Relaxed structures: ReMoS3Te

Hydrostatic pressure was applied to ReMoS3Te. The atoms and the lattice relaxed at each pressure.

ReMoS3Te (P3m1), relaxed in LDA (GPAW):
{"group": "P3m1", "cell": {"a": 3.147, "c": 12.699}, "sites": [["Mo", "1a", 0, 0, 0.7576], ["Re", "1c", "2/3", "1/3", 0.226], ["S", "1a", 0, 0, 0.1114], ["S", "1c", "2/3", "1/3", 0.6359], ["S", "1c", "2/3", "1/3", 0.8793], ["Te", "1a", 0, 0, 0.3899]]}

ReMoS3Te (P3m1), relaxed in vdW-DF3-opt1 (Quantum ESPRESSO):
{"group": "P3m1", "cell": {"a": 3.189, "c": 12.942}, "sites": [["Mo", "1a", 0, 0, 0.758], ["Re", "1c", "2/3", "1/3", 0.225], ["S", "1a", 0, 0, 0.1118], ["S", "1c", "2/3", "1/3", 0.6376], ["S", "1c", "2/3", "1/3", 0.8783], ["Te", "1a", 0, 0, 0.3893]]}

ReMoS3Te (P3m1), relaxed in optB88-vdW (CP2K):
{"group": "P3m1", "cell": {"a": 3.252, "c": 13.098}, "sites": [["Mo", "1a", 0, 0, 0.7587], ["Re", "1c", "2/3", "1/3", 0.2243], ["S", "1a", 0, 0, 0.1133], ["S", "1c", "2/3", "1/3", 0.6393], ["S", "1c", "2/3", "1/3", 0.8781], ["Te", "1a", 0, 0, 0.3863]]}

ReMoS3Te (P3m1), at 1.5 GPa, relaxed in r2SCAN+D3(BJ) (our DFT code):
{"group": "P3m1", "cell": {"a": 3.184, "c": 12.714}, "sites": [["Mo", "1a", 0, 0, 0.7581], ["Re", "1c", "2/3", "1/3", 0.2254], ["S", "1a", 0, 0, 0.1111], ["S", "1c", "2/3", "1/3", 0.6363], ["S", "1c", "2/3", "1/3", 0.8798], ["Te", "1a", 0, 0, 0.3891]]}

ReMoS3Te (P3m1), at 1.5 GPa, relaxed in rVV10 (our DFT code):
{"group": "P3m1", "cell": {"a": 3.235, "c": 12.843}, "sites": [["Mo", "1a", 0, 0, 0.7587], ["Re", "1c", "2/3", "1/3", 0.2246], ["S", "1a", 0, 0, 0.1094], ["S", "1c", "2/3", "1/3", 0.6364], ["S", "1c", "2/3", "1/3", 0.8808], ["Te", "1a", 0, 0, 0.3901]]}

ReMoS3Te (P3m1), at 1.5 GPa, relaxed in LDA (GPAW):
{"group": "P3m1", "cell": {"a": 3.134, "c": 12.461}, "sites": [["Mo", "1a", 0, 0, 0.7578], ["Re", "1c", "2/3", "1/3", 0.2256], ["S", "1a", 0, 0, 0.1085], ["S", "1c", "2/3", "1/3", 0.6336], ["S", "1c", "2/3", "1/3", 0.882], ["Te", "1a", 0, 0, 0.3925]]}

ReMoS3Te (P3m1), at 1.5 GPa, relaxed in vdW-DF3-opt1 (Quantum ESPRESSO):
{"group": "P3m1", "cell": {"a": 3.175, "c": 12.691}, "sites": [["Mo", "1a", 0, 0, 0.7583], ["Re", "1c", "2/3", "1/3", 0.2245], ["S", "1a", 0, 0, 0.1087], ["S", "1c", "2/3", "1/3", 0.6354], ["S", "1c", "2/3", "1/3", 0.8811], ["Te", "1a", 0, 0, 0.392]]}

ReMoS3Te (P3m1), at 1.5 GPa, relaxed in r2SCAN+D3(BJ)-ATM (our DFT code):
{"group": "P3m1", "cell": {"a": 3.19, "c": 12.799}, "sites": [["Mo", "1a", 0, 0, 0.758], ["Re", "1c", "2/3", "1/3", 0.2257], ["S", "1a", 0, 0, 0.1122], ["S", "1c", "2/3", "1/3", 0.637], ["S", "1c", "2/3", "1/3", 0.8788], ["Te", "1a", 0, 0, 0.3883]]}

ReMoS3Te (P3m1), at 1.5 GPa, relaxed in HSE06+D3(BJ) (our DFT code):
{"group": "P3m1", "cell": {"a": 3.119, "c": 12.351}, "sites": [["Mo", "1a", 0, 0, 0.7573], ["Re", "1c", "2/3", "1/3", 0.2259], ["S", "1a", 0, 0, 0.1071], ["S", "1c", "2/3", "1/3", 0.632], ["S", "1c", "2/3", "1/3", 0.8825], ["Te", "1a", 0, 0, 0.3952]]}

ReMoS3Te (P3m1), at 3 GPa, relaxed in r2SCAN+D3(BJ) (our DFT code):
{"group": "P3m1", "cell": {"a": 3.171, "c": 12.543}, "sites": [["Mo", "1a", 0, 0, 0.7582], ["Re", "1c", "2/3", "1/3", 0.2252], ["S", "1a", 0, 0, 0.1091], ["S", "1c", "2/3", "1/3", 0.6347], ["S", "1c", "2/3", "1/3", 0.8817], ["Te", "1a", 0, 0, 0.3911]]}

ReMoS3Te (P3m1), at 3 GPa, relaxed in rVV10 (our DFT code):
{"group": "P3m1", "cell": {"a": 3.22, "c": 12.673}, "sites": [["Mo", "1a", 0, 0, 0.7587], ["Re", "1c", "2/3", "1/3", 0.2244], ["S", "1a", 0, 0, 0.1075], ["S", "1c", "2/3", "1/3", 0.6347], ["S", "1c", "2/3", "1/3", 0.8825], ["Te", "1a", 0, 0, 0.3922]]}

ReMoS3Te (P3m1), at 3 GPa, relaxed in LDA (GPAW):
{"group": "P3m1", "cell": {"a": 3.122, "c": 12.297}, "sites": [["Mo", "1a", 0, 0, 0.7579], ["Re", "1c", "2/3", "1/3", 0.2254], ["S", "1a", 0, 0, 0.1065], ["S", "1c", "2/3", "1/3", 0.632], ["S", "1c", "2/3", "1/3", 0.8838], ["Te", "1a", 0, 0, 0.3944]]}

ReMoS3Te (P3m1), at 3 GPa, relaxed in vdW-DF3-opt1 (Quantum ESPRESSO):
{"group": "P3m1", "cell": {"a": 3.163, "c": 12.515}, "sites": [["Mo", "1a", 0, 0, 0.7583], ["Re", "1c", "2/3", "1/3", 0.2244], ["S", "1a", 0, 0, 0.1067], ["S", "1c", "2/3", "1/3", 0.6336], ["S", "1c", "2/3", "1/3", 0.883], ["Te", "1a", 0, 0, 0.3941]]}

ReMoS3Te (P3m1), at 3 GPa, relaxed in r2SCAN+D3(BJ)-ATM (our DFT code):
{"group": "P3m1", "cell": {"a": 3.176, "c": 12.61}, "sites": [["Mo", "1a", 0, 0, 0.7582], ["Re", "1c", "2/3", "1/3", 0.2253], ["S", "1a", 0, 0, 0.1099], ["S", "1c", "2/3", "1/3", 0.6353], ["S", "1c", "2/3", "1/3", 0.8809], ["Te", "1a", 0, 0, 0.3904]]}

ReMoS3Te (P3m1), at 3 GPa, relaxed in HSE06+D3(BJ) (our DFT code):
{"group": "P3m1", "cell": {"a": 3.108, "c": 12.226}, "sites": [["Mo", "1a", 0, 0, 0.7574], ["Re", "1c", "2/3", "1/3", 0.2258], ["S", "1a", 0, 0, 0.1055], ["S", "1c", "2/3", "1/3", 0.6307], ["S", "1c", "2/3", "1/3", 0.884], ["Te", "1a", 0, 0, 0.3966]]}

ReMoS3Te (P3m1), at 6 GPa, relaxed in r2SCAN+D3(BJ) (our DFT code):
{"group": "P3m1", "cell": {"a": 3.147, "c": 12.295}, "sites": [["Mo", "1a", 0, 0, 0.7582], ["Re", "1c", "2/3", "1/3", 0.2251], ["S", "1a", 0, 0, 0.1061], ["S", "1c", "2/3", "1/3", 0.632], ["S", "1c", "2/3", "1/3", 0.8844], ["Te", "1a", 0, 0, 0.3943]]}

ReMoS3Te (P3m1), at 6 GPa, relaxed in rVV10 (our DFT code):
{"group": "P3m1", "cell": {"a": 3.193, "c": 12.431}, "sites": [["Mo", "1a", 0, 0, 0.7586], ["Re", "1c", "2/3", "1/3", 0.2245], ["S", "1a", 0, 0, 0.1046], ["S", "1c", "2/3", "1/3", 0.632], ["S", "1c", "2/3", "1/3", 0.885], ["Te", "1a", 0, 0, 0.3953]]}

ReMoS3Te (P3m1), at 6 GPa, relaxed in LDA (GPAW):
{"group": "P3m1", "cell": {"a": 3.101, "c": 12.065}, "sites": [["Mo", "1a", 0, 0, 0.758], ["Re", "1c", "2/3", "1/3", 0.2253], ["S", "1a", 0, 0, 0.1034], ["S", "1c", "2/3", "1/3", 0.6294], ["S", "1c", "2/3", "1/3", 0.8866], ["Te", "1a", 0, 0, 0.3973]]}

ReMoS3Te (P3m1), at 6 GPa, relaxed in vdW-DF3-opt1 (Quantum ESPRESSO):
{"group": "P3m1", "cell": {"a": 3.14, "c": 12.267}, "sites": [["Mo", "1a", 0, 0, 0.7584], ["Re", "1c", "2/3", "1/3", 0.2242], ["S", "1a", 0, 0, 0.1037], ["S", "1c", "2/3", "1/3", 0.631], ["S", "1c", "2/3", "1/3", 0.8857], ["Te", "1a", 0, 0, 0.397]]}

ReMoS3Te (P3m1), at 6 GPa, relaxed in r2SCAN+D3(BJ)-ATM (our DFT code):
{"group": "P3m1", "cell": {"a": 3.152, "c": 12.344}, "sites": [["Mo", "1a", 0, 0, 0.7582], ["Re", "1c", "2/3", "1/3", 0.2251], ["S", "1a", 0, 0, 0.1067], ["S", "1c", "2/3", "1/3", 0.6325], ["S", "1c", "2/3", "1/3", 0.8838], ["Te", "1a", 0, 0, 0.3937]]}

ReMoS3Te (P3m1), at 6 GPa, relaxed in HSE06+D3(BJ) (our DFT code):
{"group": "P3m1", "cell": {"a": 3.088, "c": 12.028}, "sites": [["Mo", "1a", 0, 0, 0.7575], ["Re", "1c", "2/3", "1/3", 0.2256], ["S", "1a", 0, 0, 0.103], ["S", "1c", "2/3", "1/3", 0.6287], ["S", "1c", "2/3", "1/3", 0.8863], ["Te", "1a", 0, 0, 0.3988]]}

ReMoS3Te (P3m1), at 6 GPa, relaxed in optB88-vdW (CP2K):
{"group": "P3m1", "cell": {"a": 3.194, "c": 12.417}, "sites": [["Mo", "1a", 0, 0, 0.759], ["Re", "1c", "2/3", "1/3", 0.2236], ["S", "1a", 0, 0, 0.1052], ["S", "1c", "2/3", "1/3", 0.6327], ["S", "1c", "2/3", "1/3", 0.8853], ["Te", "1a", 0, 0, 0.3942]]}
